Relaxed structures: TiW2AgAl5

Films of TiW2AgAl5 with (010) faces were cut to different thicknesses. Each has the bulk's composition, and bare surfaces. Indices refer to the conventional cell of the ordered crystal (Fmm2). The in-plane lattice was held at the bulk's, and all atoms relaxed.

TiW2AgAl5 (Fmm2), relaxed in PBEsol (VASP):
{"group": "Fmm2", "cell": {"a": 4.633, "b": 13.485, "c": 8.869}, "sites": [["Ag", "4a", 0, 0, 0.7272], ["Al", "4a", 0, 0, 0.3649], ["Al", "8c", 0, 0.1598, 0.5586], ["Al", "8c", 0, 0.1749, 0.8957], ["Ti", "4a", 0, 0, 0.0547], ["W", "8c", 0, 0.1691, 0.2222]]}

The (010) surface of TiW2AgAl5 (Fmm2), 6.7 Å film, relaxed in PBEsol (VASP):
9
Lattice="4.6331 0 0 -2.3166 4.4346 0 0 0 17.716" pbc="T T F"
Al -1.158 3.472 6.455
Al 3.475 0.474 6.591
W 1.158 1.945 6.676
Ti 1.158 0.605 8.858
Ag 3.475 2.054 8.858
Al 1.158 3.297 8.858
W 1.158 1.945 11.04
Al 3.475 0.474 11.125
Al -1.158 3.472 11.261

The (010) surface of TiW2AgAl5 (Fmm2), 13.5 Å film, relaxed in PBEsol (VASP):
18
Lattice="4.6331 0 0 -2.3166 4.4346 0 0 0 24.4577" pbc="T T F"
Al -1.158 3.446 6.439
Al 3.475 0.434 6.608
W 1.158 1.897 6.697
Ti 1.158 0.539 8.84
Ag 3.475 2.033 8.826
Al 1.158 3.269 8.865
Al 3.475 0.555 11.009
W 1.158 2.011 11.165
Al -1.158 3.554 11.198
W 3.475 2.011 13.292
Al 1.158 3.554 13.26
Al 1.158 0.555 13.448
Ti 3.475 0.539 15.618
Ag 1.158 2.033 15.632
Al -1.158 3.269 15.593
Al 1.158 0.434 17.85
W 3.475 1.897 17.761
Al 1.158 3.446 18.019

The (010) surface of TiW2AgAl5 (Fmm2), 20.2 Å film, relaxed in PBEsol (VASP):
27
Lattice="4.6331 0 0 -2.3166 4.4346 0 0 0 31.1993" pbc="T T F"
Al -1.158 3.423 6.44
Al 3.475 0.412 6.61
W 1.158 1.879 6.703
Ti 1.158 0.52 8.842
Ag 3.475 2.013 8.824
Al 1.158 3.251 8.869
Al 3.475 0.549 11.015
W 1.158 2.001 11.168
Al -1.158 3.531 11.2
Al 1.158 3.552 13.248
W 3.475 2.005 13.322
Al 1.158 0.546 13.449
Ti 3.475 0.524 15.6
Ag 1.158 2.052 15.6
Al -1.158 3.278 15.6
Al 1.158 0.546 17.751
W 3.475 2.005 17.878
Al 1.158 3.552 17.951
W 1.158 2.001 20.031
Al -1.158 3.531 20
Al 3.475 0.549 20.184
Al 1.158 3.251 22.33
Ti 1.158 0.52 22.358
Ag 3.475 2.013 22.375
W 1.158 1.879 24.497
Al 3.475 0.412 24.59
Al -1.158 3.423 24.759
